Relaxed structures: TaVO5

Hydrostatic pressure was applied to TaVO5. The atoms and the lattice relaxed at each pressure.

TaVO5 (I4mm), unstable to distortion according to a learned potential, relaxed in PBEsol (GPAW):
{"group": "I4mm", "cell": {"a": 5.099, "c": 9.171}, "sites": [["O", "2a", 0, 0, 0.0076], ["O", "8c", 0.2426, 0.2426, 0.2476], ["Ta", "2a", 0, 0, 0.8029], ["V", "2a", 0, 0, 0.1992]]}

TaVO5 (I4mm), unstable to distortion according to a learned potential, relaxed in AM05 (VASP):
{"group": "I4mm", "cell": {"a": 5.099, "c": 9.186}, "sites": [["O", "2a", 0, 0, 0.0073], ["O", "8c", 0.2427, 0.2427, 0.2476], ["Ta", "2a", 0, 0, 0.803], ["V", "2a", 0, 0, 0.1992]]}

TaVO5 (I4mm), at 2 GPa, relaxed in PBEsol (GPAW):
{"group": "I4mm", "cell": {"a": 5.088, "c": 9.083}, "sites": [["O", "2a", 0, 0, 0.0077], ["O", "8c", 0.2424, 0.2424, 0.2476], ["Ta", "2a", 0, 0, 0.802], ["V", "2a", 0, 0, 0.1998]]}

TaVO5 (I4mm), at 2 GPa, relaxed in PBE (SIESTA):
{"group": "I4mm", "cell": {"a": 5.13, "c": 9.069}, "sites": [["O", "2a", 0, 0, 0.0073], ["O", "8c", 0.2425, 0.2425, 0.2477], ["Ta", "2a", 0, 0, 0.8007], ["V", "2a", 0, 0, 0.2013]]}

TaVO5 (I4mm), at 4 GPa, relaxed in PBEsol (GPAW):
{"group": "I4mm", "cell": {"a": 5.078, "c": 8.994}, "sites": [["O", "2a", 0, 0, 0.0077], ["O", "8c", 0.2422, 0.2422, 0.2477], ["Ta", "2a", 0, 0, 0.801], ["V", "2a", 0, 0, 0.2005]]}

TaVO5 (I4mm), at 4 GPa, relaxed in PBE (SIESTA):
{"group": "I4mm", "cell": {"a": 5.121, "c": 8.972}, "sites": [["O", "2a", 0, 0, 0.0073], ["O", "8c", 0.2423, 0.2423, 0.2478], ["Ta", "2a", 0, 0, 0.7995], ["V", "2a", 0, 0, 0.2022]]}

TaVO5 (I4mm), at 6 GPa, relaxed in PBEsol (GPAW):
{"group": "I4mm", "cell": {"a": 5.071, "c": 8.901}, "sites": [["O", "2a", 0, 0, 0.0076], ["O", "8c", 0.2421, 0.2421, 0.2478], ["Ta", "2a", 0, 0, 0.7997], ["V", "2a", 0, 0, 0.2013]]}

TaVO5 (I4mm), at 6 GPa, relaxed in AM05 (VASP):
{"group": "I4mm", "cell": {"a": 5.071, "c": 8.924}, "sites": [["O", "2a", 0, 0, 0.0072], ["O", "8c", 0.2423, 0.2423, 0.2478], ["Ta", "2a", 0, 0, 0.8], ["V", "2a", 0, 0, 0.2014]]}

TaVO5 (I4mm), at 6 GPa, relaxed in r2SCAN (VASP):
{"group": "I4mm", "cell": {"a": 5.081, "c": 8.893}, "sites": [["O", "2a", 0, 0, 0.0071], ["O", "8c", 0.2421, 0.2421, 0.248], ["Ta", "2a", 0, 0, 0.799], ["V", "2a", 0, 0, 0.2019]]}

TaVO5 (I4mm), at 6 GPa, relaxed in PBE (SIESTA):
{"group": "I4mm", "cell": {"a": 5.114, "c": 8.874}, "sites": [["O", "2a", 0, 0, 0.0072], ["O", "8c", 0.2422, 0.2422, 0.2479], ["Ta", "2a", 0, 0, 0.7981], ["V", "2a", 0, 0, 0.2031]]}
